ZrPdPtSi2 (I-4m2)

ZrPdPtSi2 was built from ZrNi2Si2 (I4/mmm) by replacing Ni by Pt, then replacing 50% of the Pt by Pd in an ordered pattern.

How was it computed?
r2SCAN: meta-GGA DFT (VASP), gave the structure
PBEsol: plane-wave DFT (VASP), relaxed for itself
PET-OMAD-S: machine-learned potential, relaxed for itself

Computing times, on virtual CPUs of a shared Intel Xeon server
Method | k-points | One run
r2SCAN (VASP) | 9×9×9 | 2.1 min on 1 CPU
PBEsol (VASP) | 9×9×9 | 51 s on 1 CPU
TPSS (VASP) | 9×9×9 | 2.9 min on 1 CPU
PET-OMAD-S | n/a | under 1 s on 1 CPU
One run is the wall time to compute the 5-atom cell from scratch, at fixed geometry with those k-points, plus any analysis of its bands, orbitals and charges, which differs between methods.

Optical values are for the mean permittivity over polarisations, from direct transitions, broadened by 0.1 eV or more, and lack excitons, local fields and phonons. They have a k-mesh of their own (16×16×16), which can leave them a few per cent off. Free electrons have Gaussian fillings of 0.2 eV here, and an assumed damping of 0.1 eV. In tests on known metals, the reflectance of orange or red light was typically 5 points off, but up to 30 in coloured ones such as copper and gold. In tests on known crystals, the index and extinction at 193 nm were typically 0.1 off, and at times 0.6.

What does the calculation predict?
Property | Method and value
Formation energy (eV/atom) | r2SCAN gives −0.866, PBEsol gives −0.894, PET-OMAD-S gives −0.907
Volume per atom (Å³) | r2SCAN gives 15.96, PBEsol gives 15.69, PET-OMAD-S gives 15.60
Reflectance at 589 nm (%) | r2SCAN gives 50.9, PBEsol gives 51.5
Refractive index at 589 nm | r2SCAN gives 2.99, PBEsol gives 3.06
Extinction coefficient at 193 nm | r2SCAN gives 2.11, PBEsol gives 2.15
Bulk modulus (GPa) | PET-OMAD-S gives 177

It has no band gap in r2SCAN, and the states at the Fermi level are mainly Zr d, Pd d and Pt d.

What is known of its stability?
At 0 K, PET-OMAD-S finds no imaginary vibration in a supercell of 40 atoms.

Where are the atoms?
The crystal is tetragonal (I-4m2). Its primitive cell in POSCAR format:
ZrPdPtSi2
1.0
-3.9768 0 0
0 -3.9768 0
1.9884 1.9884 5.0451
Si Pt Pd Zr
2 1 1 1
Direct
0.3875 0.3875 0.775
0.6125 0.6125 0.225
0.25 0.75 0.5
0.75 0.25 0.5
0 0 0